Relaxed structures: ScInAlN3

Biaxial strain was applied to ScInAlN3 in the (0001) plane. Positive strain is tensile. The atoms and the rest of the lattice relaxed, so that the only stress is the imposed one.

ScInAlN3 (P3m1), relaxed in WC (Quantum ESPRESSO):
{"group": "P3m1", "cell": {"a": 3.124, "c": 7.613}, "sites": [["Al", "1b", "1/3", "2/3", 0.3375], ["In", "1a", 0, 0, 0.0042], ["N", "1a", 0, 0, 0.4865], ["N", "1b", "1/3", "2/3", 0.8224], ["N", "1c", "2/3", "1/3", 0.1934], ["Sc", "1c", "2/3", "1/3", 0.656]]}

ScInAlN3 (P3m1), -1% biaxial strain in the (0001) plane, relaxed in WC (Quantum ESPRESSO):
{"group": "P3m1", "cell": {"a": 3.093, "c": 7.647}, "sites": [["Al", "1b", "1/3", "2/3", 0.3376], ["In", "1a", 0, 0, 0.0045], ["N", "1a", 0, 0, 0.486], ["N", "1b", "1/3", "2/3", 0.8224], ["N", "1c", "2/3", "1/3", 0.1936], ["Sc", "1c", "2/3", "1/3", 0.6559]]}

ScInAlN3 (P3m1), -0.5% biaxial strain in the (0001) plane, relaxed in PBEsol (VASP):
{"group": "P3m1", "cell": {"a": 3.106, "c": 7.629}, "sites": [["Al", "1b", "1/3", "2/3", 0.3375], ["In", "1a", 0, 0, 0.0046], ["N", "1a", 0, 0, 0.4857], ["N", "1b", "1/3", "2/3", 0.8225], ["N", "1c", "2/3", "1/3", 0.194], ["Sc", "1c", "2/3", "1/3", 0.6558]]}

ScInAlN3 (P3m1), -0.5% biaxial strain in the (0001) plane, relaxed in WC (Quantum ESPRESSO):
{"group": "P3m1", "cell": {"a": 3.108, "c": 7.63}, "sites": [["Al", "1b", "1/3", "2/3", 0.3376], ["In", "1a", 0, 0, 0.0044], ["N", "1a", 0, 0, 0.4862], ["N", "1b", "1/3", "2/3", 0.8224], ["N", "1c", "2/3", "1/3", 0.1935], ["Sc", "1c", "2/3", "1/3", 0.6559]]}

ScInAlN3 (P3m1), +0.5% biaxial strain in the (0001) plane, relaxed in PBEsol (VASP):
{"group": "P3m1", "cell": {"a": 3.138, "c": 7.594}, "sites": [["Al", "1b", "1/3", "2/3", 0.3374], ["In", "1a", 0, 0, 0.0042], ["N", "1a", 0, 0, 0.4862], ["N", "1b", "1/3", "2/3", 0.8225], ["N", "1c", "2/3", "1/3", 0.1938], ["Sc", "1c", "2/3", "1/3", 0.6559]]}

ScInAlN3 (P3m1), +0.5% biaxial strain in the (0001) plane, relaxed in WC (Quantum ESPRESSO):
{"group": "P3m1", "cell": {"a": 3.14, "c": 7.596}, "sites": [["Al", "1b", "1/3", "2/3", 0.3375], ["In", "1a", 0, 0, 0.004], ["N", "1a", 0, 0, 0.4868], ["N", "1b", "1/3", "2/3", 0.8224], ["N", "1c", "2/3", "1/3", 0.1933], ["Sc", "1c", "2/3", "1/3", 0.656]]}

ScInAlN3 (P3m1), +1% biaxial strain in the (0001) plane, relaxed in WC (Quantum ESPRESSO):
{"group": "P3m1", "cell": {"a": 3.155, "c": 7.579}, "sites": [["Al", "1b", "1/3", "2/3", 0.3374], ["In", "1a", 0, 0, 0.0039], ["N", "1a", 0, 0, 0.487], ["N", "1b", "1/3", "2/3", 0.8225], ["N", "1c", "2/3", "1/3", 0.1932], ["Sc", "1c", "2/3", "1/3", 0.6561]]}

ScInAlN3 (P3m1), +1% biaxial strain in the (0001) plane, other dimensions held, relaxed in PBEsol (VASP):
{"group": "P3m1", "cell": {"a": 3.153, "c": 7.612}, "sites": [["Al", "1b", "1/3", "2/3", 0.3373], ["In", "1a", 0, 0, 0.0041], ["N", "1a", 0, 0, 0.4864], ["N", "1b", "1/3", "2/3", 0.8225], ["N", "1c", "2/3", "1/3", 0.1937], ["Sc", "1c", "2/3", "1/3", 0.6559]]}

ScInAlN3 (P3m1), +1% biaxial strain in the (0001) plane, other dimensions held, relaxed in WC (Quantum ESPRESSO):
{"group": "P3m1", "cell": {"a": 3.155, "c": 7.613}, "sites": [["Al", "1b", "1/3", "2/3", 0.3374], ["In", "1a", 0, 0, 0.0039], ["N", "1a", 0, 0, 0.487], ["N", "1b", "1/3", "2/3", 0.8224], ["N", "1c", "2/3", "1/3", 0.1932], ["Sc", "1c", "2/3", "1/3", 0.6561]]}
